Trigonal Pt2ZnGa2 from first principles

The starting structure is a calculated one from the Alexandria database (agm005939061).

We optimised the atoms and lattice with plane-wave r2SCAN in our DFT code, keeping the symmetry. For comparison we relaxed it with PBEsol (our DFT code), the machine-learned potential PET-MAD-S 1.6 and the hybrid HISS (our DFT code).

Computing times, on virtual CPUs of a shared AMD EPYC server
Method | k-points | One run
r2SCAN (our DFT code) | 10×10×7 | 28 s on 1 CPU
r2SCAN (VASP) | 10×10×7 | not given
PBEsol (our DFT code) | 10×10×7 | 22 s on 1 CPU
MS-PBEl (VASP) | 10×10×7 | not given
r2SCAN+SOC (our DFT code) | 10×10×7 | 64 s on 1 CPU
HISS (our DFT code) | 10×10×7 | 34 s on 6 CPUs
HSE06 (our DFT code) | 10×10×7 | 37 s on 6 CPUs
PET-MAD-S 1.6 | n/a | under 1 s on 1 CPU
One run is the wall time to compute the 5-atom cell from scratch, at fixed geometry with those k-points, plus any analysis of its bands, orbitals and charges, which differs between methods.

HISS tends to make a metal's bands too wide and its moments too large, so a GGA is often nearer to measurement. HISS is a doubly range-separated hybrid on PBE, with exact exchange only at middle range. The density of states is a broadened average over interpolated bands, and can be 20% or more from the value at the Fermi level itself.

{"space_group": "P-3m1 (No. 164)", "abc_angstrom": [4.224, 4.224, 5.227], "angles": [90, 90, 120], "sites": [["Zn", "1a", 0, 0, 0], ["Ga", "2d", 0.6667, 0.3333, 0.3493], ["Pt", "2d", 0.3333, 0.6667, 0.173]]}

Property | Method and value
Formation energy (eV/atom) | r2SCAN gives −0.633, PBEsol gives −0.575, PET-MAD-S 1.6 gives −0.659
Bulk modulus (GPa) | PBEsol gives 157, PET-MAD-S 1.6 gives 146, HISS gives 158
Density of states within 0.4 eV of E_F (states/eV per atom) | r2SCAN gives 0.28, PBEsol gives 0.30, HISS gives 0.24
Shear modulus (GPa) | PBEsol gives 49, PET-MAD-S 1.6 gives 51, HISS gives 56

At 0 K, PBEsol finds no imaginary vibration at the zone centre.